Relaxed structures: InGaSSe

In InGaSSe, every In atom was replaced by Ag, Hg or Tl. Each began in the structure of InGaSSe, and the atoms and the lattice relaxed within its symmetry.

InGaSSe (P-6m2), relaxed in r2SCAN+D4+SOC (our DFT code):
{"group": "P-6m2", "cell": {"a": 3.812, "c": 16.321}, "sites": [["Ga", "2g", 0, 0, 0.4254], ["In", "2i", "2/3", "1/3", 0.0854], ["S", "2g", 0, 0, 0.1591], ["Se", "2i", "2/3", "1/3", 0.3564]]}

InGaSSe (P-6m2), relaxed in LDA (SIESTA):
{"group": "P-6m2", "cell": {"a": 3.779, "c": 15.664}, "sites": [["Ga", "2g", 0, 0, 0.4231], ["In", "2i", "2/3", "1/3", 0.0878], ["S", "2g", 0, 0, 0.1665], ["Se", "2i", "2/3", "1/3", 0.3491]]}

AgGaSSe (P-6m2), unstable to distortion according to a learned potential, relaxed in r2SCAN+D3(BJ) (our DFT code):
{"group": "P-6m2", "cell": {"a": 3.877, "c": 14.925}, "sites": [["Ag", "2i", "2/3", "1/3", 0.0968], ["Ga", "2g", 0, 0, 0.4181], ["S", "2g", 0, 0, 0.1414], ["Se", "2i", "2/3", "1/3", 0.346]]}

AgGaSSe (P-6m2), unstable to distortion according to a learned potential, relaxed in rVV10 (our DFT code):
{"group": "P-6m2", "cell": {"a": 3.955, "c": 14.987}, "sites": [["Ag", "2i", "2/3", "1/3", 0.0972], ["Ga", "2g", 0, 0, 0.4166], ["S", "2g", 0, 0, 0.1433], ["Se", "2i", "2/3", "1/3", 0.3427]]}

AgGaSSe (P-6m2), unstable to distortion according to a learned potential, relaxed in r2SCAN+D4+SOC (our DFT code):
{"group": "P-6m2", "cell": {"a": 3.88, "c": 14.985}, "sites": [["Ag", "2i", "2/3", "1/3", 0.0967], ["Ga", "2g", 0, 0, 0.4184], ["S", "2g", 0, 0, 0.141], ["Se", "2i", "2/3", "1/3", 0.3466]]}

AgGaSSe (P-6m2), unstable to distortion according to a learned potential, relaxed in LDA (SIESTA):
{"group": "P-6m2", "cell": {"a": 3.83, "c": 14.388}, "sites": [["Ag", "2i", "2/3", "1/3", 0.0952], ["Ga", "2g", 0, 0, 0.4159], ["S", "2g", 0, 0, 0.1467], ["Se", "2i", "2/3", "1/3", 0.3381]]}

HgGaSSe (P-6m2), unstable to distortion according to a learned potential, relaxed in rVV10 (our DFT code):
{"group": "P-6m2", "cell": {"a": 4.14, "c": 14.951}, "sites": [["Ga", "2g", 0, 0, 0.4163], ["Hg", "2i", "2/3", "1/3", 0.105], ["S", "2g", 0, 0, 0.145], ["Se", "2i", "2/3", "1/3", 0.3475]]}

HgGaSSe (P-6m2), unstable to distortion according to a learned potential, relaxed in LDA (SIESTA) (doubtful: it relaxed to a cell whose proportions differ from the given one's by over 8%):
{"group": "P-6m2", "cell": {"a": 4.069, "c": 13.735}, "sites": [["Ga", "2g", 0, 0, 0.4118], ["Hg", "2i", "2/3", "1/3", 0.1054], ["S", "2g", 0, 0, 0.1386], ["Se", "2i", "2/3", "1/3", 0.34]]}

TlGaSSe (P-6m2), relaxed in r2SCAN+D3(BJ) (our DFT code):
{"group": "P-6m2", "cell": {"a": 3.855, "c": 16.254}, "sites": [["Ga", "2g", 0, 0, 0.4251], ["S", "2g", 0, 0, 0.1663], ["Se", "2i", "2/3", "1/3", 0.3571], ["Tl", "2i", "2/3", "1/3", 0.0868]]}

TlGaSSe (P-6m2), relaxed in rVV10 (our DFT code):
{"group": "P-6m2", "cell": {"a": 3.951, "c": 16.203}, "sites": [["Ga", "2g", 0, 0, 0.4233], ["S", "2g", 0, 0, 0.1706], ["Se", "2i", "2/3", "1/3", 0.3537], ["Tl", "2i", "2/3", "1/3", 0.0897]]}

TlGaSSe (P-6m2), relaxed in LDA (SIESTA):
{"group": "P-6m2", "cell": {"a": 3.836, "c": 15.626}, "sites": [["Ga", "2g", 0, 0, 0.4228], ["S", "2g", 0, 0, 0.1741], ["Se", "2i", "2/3", "1/3", 0.3504], ["Tl", "2i", "2/3", "1/3", 0.0899]]}

HgGaSSe (P-6m2), held on the lattice of InGaSSe, relaxed in r2SCAN+D3(BJ) (our DFT code) (doubtful):
{"group": "P-6m2", "cell": {"a": 3.809, "c": 16.254}, "sites": [["Ga", "2g", 0, 0, 0.4248], ["Hg", "2i", "2/3", "1/3", 0.0909], ["S", "2g", 0, 0, 0.1501], ["Se", "2i", "2/3", "1/3", 0.355]]}

HgGaSSe (P-6m2), held on the lattice of InGaSSe, relaxed in rVV10 (our DFT code):
{"group": "P-6m2", "cell": {"a": 3.892, "c": 16.207}, "sites": [["Ga", "2g", 0, 0, 0.423], ["Hg", "2i", "2/3", "1/3", 0.0928], ["S", "2g", 0, 0, 0.1542], ["Se", "2i", "2/3", "1/3", 0.3512]]}

HgGaSSe (P-6m2), held on the lattice of InGaSSe, relaxed in r2SCAN+D4+SOC (our DFT code):
{"group": "P-6m2", "cell": {"a": 3.813, "c": 16.316}, "sites": [["Ga", "2g", 0, 0, 0.4251], ["Hg", "2i", "2/3", "1/3", 0.0905], ["S", "2g", 0, 0, 0.1474], ["Se", "2i", "2/3", "1/3", 0.3557]]}

HgGaSSe (P-6m2), held on the lattice of InGaSSe, relaxed in LDA (SIESTA):
{"group": "P-6m2", "cell": {"a": 3.78, "c": 15.659}, "sites": [["Ga", "2g", 0, 0, 0.4223], ["Hg", "2i", "2/3", "1/3", 0.0875], ["S", "2g", 0, 0, 0.1451], ["Se", "2i", "2/3", "1/3", 0.3474]]}
